Relaxed structures: BaCo2CN

Biaxial strain was applied to BaCo2CN in the (001) plane. Positive strain is tensile. Indices refer to the conventional cell of the ordered crystal (Fmmm). On the tetragonal axes of the simpler crystal in which C and N aren't told apart, (001) is of the type {001}. The atoms and the rest of the lattice relaxed, so that the only stress is the imposed one.

BaCo2CN (Fmmm), -3% biaxial strain in the (001) plane, relaxed in PBEsol (VASP):
{"group": "Fmmm", "cell": {"a": 8.288, "b": 8.337, "c": 9.225}, "sites": [["Ba", "8f", 0.25, 0.25, 0.25], ["C", "8g", 0.1616, 0, 0.5], ["Co", "8g", 0.1324, 0, 0], ["Co", "8h", 0, 0.1353, 0.5], ["N", "8h", 0, 0.1626, 0]]}

BaCo2CN (Fmmm), -1.5% biaxial strain in the (001) plane, relaxed in PBEsol (VASP):
{"group": "Fmmm", "cell": {"a": 8.416, "b": 8.466, "c": 9.128}, "sites": [["Ba", "8f", 0.25, 0.25, 0.25], ["C", "8g", 0.1617, 0, 0.5], ["Co", "8g", 0.1318, 0, 0], ["Co", "8h", 0, 0.1348, 0.5], ["N", "8h", 0, 0.1627, 0]]}

BaCo2CN (Fmmm), +1.5% biaxial strain in the (001) plane, relaxed in PBEsol (VASP):
{"group": "Fmmm", "cell": {"a": 8.672, "b": 8.723, "c": 8.934}, "sites": [["Ba", "8f", 0.25, 0.25, 0.25], ["C", "8g", 0.1616, 0, 0.5], ["Co", "8g", 0.1307, 0, 0], ["Co", "8h", 0, 0.1335, 0.5], ["N", "8h", 0, 0.1627, 0]]}

BaCo2CN (Fmmm), +3% biaxial strain in the (001) plane, relaxed in PBEsol (VASP):
{"group": "Fmmm", "cell": {"a": 8.8, "b": 8.837, "c": 8.852}, "sites": [["Ba", "8f", 0.25, 0.25, 0.25], ["C", "8g", 0.1614, 0, 0.5], ["Co", "8g", 0.13, 0, 0], ["Co", "8i", 0, 0, 0.3672], ["N", "8i", 0, 0, 0.1626]]}

BaCo2CN (Fmmm), +3% biaxial strain in the (001) plane, other dimensions held, relaxed in PBEsol (VASP):
{"group": "Fmmm", "cell": {"a": 8.8, "b": 8.852, "c": 9.031}, "sites": [["Ba", "8f", 0.25, 0.25, 0.25], ["C", "8g", 0.1613, 0, 0.5], ["Co", "8g", 0.1301, 0, 0], ["Co", "8h", 0, 0.133, 0.5], ["N", "8h", 0, 0.1625, 0]]}
